Computed properties of In2NbVO8 (P2)

In2NbVO8 was derived from InNbO4 (P2/c) by replacing 50% of the Nb by Ta in an ordered pattern, then replacing Ta by V.

Method
Quantum ESPRESSO relaxed the cell in PBEsol, with GBRV 1.5 ultrasoft PBEsol pseudopotentials, cutoffs of 50 Ry for the orbitals and 400 Ry for the density, and Gaussian smearing of 0.02 eV. That geometry also served for the hybrid HSE06 (VASP). A copy was also relaxed with the machine-learned potential CHGNet 0.3.0.

Computing times, on virtual CPUs of a shared Intel Xeon server
Method | k-points | One run
PBEsol (Quantum ESPRESSO) | 5×5×5 | 2.4 min on 4 CPUs
LAK (VASP) | 5×5×5 | not given
HSE06 (VASP) | 3×3×3 | not given
CHGNet 0.3.0 | n/a | under 1 s on 1 CPU
One run is the wall time to compute the 12-atom cell from scratch, at fixed geometry with those k-points, plus any analysis of its bands, orbitals and charges, which differs between methods.

Structure
{"space_group": "P2 (No. 3)", "abc_angstrom": [4.792, 5.715, 5.028], "angles": [90, 91.59, 90], "sites": [["O", "2e", 0.2656, 0.3862, 0.1483], ["O", "2e", 0.2428, 0.6277, 0.6417], ["O", "2e", 0.2088, 0.8958, 0.2021], ["O", "2e", 0.2167, 0.0934, 0.6893], ["V", "1b", 0, 0.8178, 0.5], ["Nb", "1a", 0, 0.175, 0], ["In", "1d", 0.5, 0.3091, 0.5], ["In", "1c", 0.5, 0.6918, 0]]}

Properties
Property | Method and value
Band gap (eV) | PBEsol gives 2.12, HSE06 gives 3.47
Formation energy (eV/atom) | PBEsol gives −2.198
Volume per atom (Å³) | PBEsol gives 11.47, CHGNet 0.3.0 gives 12.09
Bulk modulus (GPa) | CHGNet 0.3.0 gives 123
Harmonic-mean electron mass (m_e) | PBEsol gives 2.182

In PBEsol the gap is indirect; the valence edge is mainly O p; the conduction edge is mainly V d.

Stability
At 0 K, CHGNet 0.3.0 finds no imaginary vibration in a supercell of 48 atoms.